Relaxed structures: InGaTe2

A second layer was laid on a sheet of InGaTe2, in different stackings. The atoms and the in-plane lattice relaxed, and the threefold axis kept the layers from sliding.

A sheet of InGaTe2, two layers, turned 180°, Te over In, relaxed in PBE+D3(BJ) (VASP):
8
Lattice="4.1877 0 0 -2.0938 3.6266 0 0 0 26.5693" pbc="T T F"
Te 0 2.418 6.317
Ga 0 0 7.56
In 0 0 10.18
Te 0 2.418 11.652
Te 0 0 14.925
Ga 0 2.418 16.17
In 0 2.418 18.789
Te 0 0 20.26
